Computed properties of BaSc2Se4O12 (P-1)

The starting structure is a calculated one from the Open Quantum Materials Database.

We optimised the atoms and lattice with plane-wave HSE06 in VASP, keeping the symmetry. For comparison we relaxed it with r2SCAN (VASP) and the machine-learned potential MACE-MPA-0.

Computing times, on virtual CPUs of a shared Intel Xeon server
Method | k-points | One run
HSE06 (VASP) | 3×2×2 | 12 min on 16 CPUs
r2SCAN (VASP) | 4×3×3 | 7.9 min on 2 CPUs
mBJ (VASP) | 4×3×3 | 14 min on 2 CPUs
mBEEF (VASP) | 4×3×3 | 8.1 min on 2 CPUs
HSEsol (VASP) | 2×2×2 | 4.9 min on 16 CPUs
MACE-MPA-0 | n/a | under 1 s on 1 CPU
One run is the wall time to compute the 19-atom cell from scratch, at fixed geometry with those k-points, plus any analysis of its bands, orbitals and charges, which differs between methods. Semilocal runs correct the energies, forces and stresses of HSE06 (VASP) for a coarse k-mesh, and a single run's time leaves them out.

The HSE06 k-mesh is coarse, which can put its gap about 0.1 eV off.

data_BaSc2Se4O12
_symmetry_space_group_name_H-M 'P-1'
_symmetry_Int_Tables_number 2
_cell_length_a 5.364
_cell_length_b 7.23
_cell_length_c 7.976
_cell_angle_alpha 86.62
_cell_angle_beta 88.75
_cell_angle_gamma 85.41
loop_
_atom_site_label
_atom_site_fract_x
_atom_site_fract_y
_atom_site_fract_z
O1 0.0198 0.7216 0.5771
O2 0.8348 0.3546 0.1077
O3 0.2478 0.9314 0.2968
O4 0.2736 0.0357 0.6763
O5 0.2863 0.4267 0.2076
O6 0.5735 0.7527 0.1071
Sc1 0 0 0.5
Sc2 0.5 0.5 0
Se1 0.0171 0.5543 0.7317
Se2 0.4772 0.2005 0.6872
Ba1 0 0 0

Ba has 8 O at 2.74 to 3.09 Å; Sc has 6 O at 2.06 to 2.17 Å; Se has 3 O at 1.68 to 1.71 Å.

Band gap (eV): HSE06 gives 5.64, r2SCAN gives 4.52
Formation energy (eV/atom): HSE06 gives −1.948, r2SCAN gives −2.029, MACE-MPA-0 gives −2.017
Volume per atom (Å³): HSE06 gives 16.19, r2SCAN gives 15.88, MACE-MPA-0 gives 16.76
Bulk modulus (GPa): MACE-MPA-0 gives 38
Harmonic-mean hole mass (m_e): r2SCAN gives 1.77

In HSE06 the gap is indirect; the conduction edge is mainly Sc d and Se p.

At 0 K, MACE-MPA-0 finds no imaginary vibration in a supercell of 38 atoms.